Relaxed structures: TaMnCoAl

Biaxial strain was applied to TaMnCoAl in the (110) plane. Positive strain is tensile. The atoms and the rest of the lattice relaxed, so that the only stress is the imposed one.

TaMnCoAl (F-43m), relaxed in HSE06 (our DFT code):
{"group": "F-43m", "cell": {"a": 5.882}, "sites": [["Al", "4b", 0, 0, 0.5], ["Co", "4d", 0.25, 0.25, 0.75], ["Mn", "4c", 0.25, 0.25, 0.25], ["Ta", "4a", 0, 0, 0]]}

TaMnCoAl (F-43m), relaxed in GAM (VASP):
{"group": "F-43m", "cell": {"a": 5.919}, "sites": [["Al", "4b", 0, 0, 0.5], ["Co", "4d", 0.25, 0.25, 0.75], ["Mn", "4c", 0.25, 0.25, 0.25], ["Ta", "4a", 0, 0, 0]]}

TaMnCoAl (F-43m), +0.8% biaxial strain in the (110) plane, relaxed in HSE06 (our DFT code):
{"group": "Imm2", "cell": {"a": 4.141, "b": 4.192, "c": 5.929}, "sites": [["Al", "2a", 0, 0, 0.4998], ["Co", "2b", 0, 0.5, 0.7503], ["Mn", "2b", 0, 0.5, 0.2497], ["Ta", "2a", 0, 0, 0.0001]]}

TaMnCoAl (F-43m), +0.8% biaxial strain in the (110) plane, relaxed in PBEsol (VASP):
{"group": "Imm2", "cell": {"a": 4.132, "b": 4.189, "c": 5.924}, "sites": [["Al", "2a", 0, 0, 0.4999], ["Co", "2b", 0, 0.5, 0.7504], ["Mn", "2b", 0, 0.5, 0.2499], ["Ta", "2a", 0, 0, 0.9999]]}

TaMnCoAl (F-43m), +0.8% biaxial strain in the (110) plane, relaxed in r2SCAN (our DFT code):
{"group": "Imm2", "cell": {"a": 4.15, "b": 4.204, "c": 5.945}, "sites": [["Al", "2a", 0, 0, 0.4998], ["Co", "2b", 0, 0.5, 0.7503], ["Mn", "2b", 0, 0.5, 0.2498], ["Ta", "2a", 0, 0, 0]]}

TaMnCoAl (F-43m), +0.8% biaxial strain in the (110) plane, relaxed in GAM (VASP):
{"group": "Imm2", "cell": {"a": 4.166, "b": 4.219, "c": 5.967}, "sites": [["Al", "2a", 0, 0, 0.4999], ["Co", "2b", 0, 0.5, 0.7505], ["Mn", "2b", 0, 0.5, 0.2497], ["Ta", "2a", 0, 0, 0.9999]]}

TaMnCoAl (F-43m), +1.6% biaxial strain in the (110) plane, relaxed in HSE06 (our DFT code):
{"group": "Imm2", "cell": {"a": 4.123, "b": 4.226, "c": 5.976}, "sites": [["Al", "2a", 0, 0, 0.4995], ["Co", "2b", 0, 0.5, 0.7506], ["Mn", "2b", 0, 0.5, 0.2495], ["Ta", "2a", 0, 0, 0.0003]]}

TaMnCoAl (F-43m), +1.6% biaxial strain in the (110) plane, relaxed in PBEsol (VASP):
{"group": "Imm2", "cell": {"a": 4.109, "b": 4.222, "c": 5.971}, "sites": [["Al", "2a", 0, 0, 0.4997], ["Co", "2b", 0, 0.5, 0.7508], ["Mn", "2b", 0, 0.5, 0.2497], ["Ta", "2a", 0, 0, 0.9998]]}

TaMnCoAl (F-43m), +1.6% biaxial strain in the (110) plane, relaxed in r2SCAN (our DFT code):
{"group": "Imm2", "cell": {"a": 4.129, "b": 4.237, "c": 5.992}, "sites": [["Al", "2a", 0, 0, 0.4996], ["Co", "2b", 0, 0.5, 0.7506], ["Mn", "2b", 0, 0.5, 0.2497], ["Ta", "2a", 0, 0, 0]]}

TaMnCoAl (F-43m), +1.6% biaxial strain in the (110) plane, relaxed in GAM (VASP):
{"group": "Imm2", "cell": {"a": 4.147, "b": 4.253, "c": 6.014}, "sites": [["Al", "2a", 0, 0, 0.4997], ["Co", "2b", 0, 0.5, 0.7511], ["Mn", "2b", 0, 0.5, 0.2493], ["Ta", "2a", 0, 0, 0.9999]]}

TaMnCoAl (F-43m), +2.4% biaxial strain in the (110) plane, relaxed in HSE06 (our DFT code):
{"group": "Imm2", "cell": {"a": 4.105, "b": 4.259, "c": 6.023}, "sites": [["Al", "2a", 0, 0, 0.4993], ["Co", "2b", 0, 0.5, 0.7509], ["Mn", "2b", 0, 0.5, 0.2492], ["Ta", "2a", 0, 0, 0.0005]]}

TaMnCoAl (F-43m), +2.4% biaxial strain in the (110) plane, relaxed in PBEsol (VASP):
{"group": "Imm2", "cell": {"a": 4.085, "b": 4.255, "c": 6.018}, "sites": [["Al", "2a", 0, 0, 0.4995], ["Co", "2b", 0, 0.5, 0.7511], ["Mn", "2b", 0, 0.5, 0.2496], ["Ta", "2a", 0, 0, 0.9997]]}

TaMnCoAl (F-43m), +2.4% biaxial strain in the (110) plane, relaxed in r2SCAN (our DFT code):
{"group": "Imm2", "cell": {"a": 4.109, "b": 4.271, "c": 6.04}, "sites": [["Al", "2a", 0, 0, 0.4994], ["Co", "2b", 0, 0.5, 0.7509], ["Mn", "2b", 0, 0.5, 0.2495], ["Ta", "2a", 0, 0, 0.0001]]}

TaMnCoAl (F-43m), +2.4% biaxial strain in the (110) plane, relaxed in GAM (VASP):
{"group": "Imm2", "cell": {"a": 4.128, "b": 4.286, "c": 6.061}, "sites": [["Al", "2a", 0, 0, 0.4996], ["Co", "2b", 0, 0.5, 0.7516], ["Mn", "2b", 0, 0.5, 0.249], ["Ta", "2a", 0, 0, 0.9998]]}

TaMnCoAl (F-43m), +2.4% biaxial strain in the (110) plane, other dimensions held, relaxed in HSE06 (our DFT code):
{"group": "Imm2", "cell": {"a": 4.159, "b": 4.259, "c": 6.023}, "sites": [["Al", "2a", 0, 0, 0.4995], ["Co", "2b", 0, 0.5, 0.7506], ["Mn", "2b", 0, 0.5, 0.2495], ["Ta", "2a", 0, 0, 0.0004]]}

TaMnCoAl (F-43m), +2.4% biaxial strain in the (110) plane, other dimensions held, relaxed in PBEsol (VASP):
{"group": "Imm2", "cell": {"a": 4.155, "b": 4.255, "c": 6.018}, "sites": [["Al", "2a", 0, 0, 0.4997], ["Co", "2b", 0, 0.5, 0.7506], ["Mn", "2b", 0, 0.5, 0.2498], ["Ta", "2a", 0, 0, 0.9998]]}

TaMnCoAl (F-43m), +2.4% biaxial strain in the (110) plane, other dimensions held, relaxed in r2SCAN (our DFT code):
{"group": "Imm2", "cell": {"a": 4.171, "b": 4.271, "c": 6.04}, "sites": [["Al", "2a", 0, 0, 0.4996], ["Co", "2b", 0, 0.5, 0.7505], ["Mn", "2b", 0, 0.5, 0.2497], ["Ta", "2a", 0, 0, 0.0001]]}

TaMnCoAl (F-43m), +2.4% biaxial strain in the (110) plane, other dimensions held, relaxed in GAM (VASP):
{"group": "Imm2", "cell": {"a": 4.186, "b": 4.286, "c": 6.061}, "sites": [["Al", "2a", 0, 0, 0.4997], ["Co", "2b", 0, 0.5, 0.751], ["Mn", "2b", 0, 0.5, 0.2494], ["Ta", "2a", 0, 0, 0.9999]]}
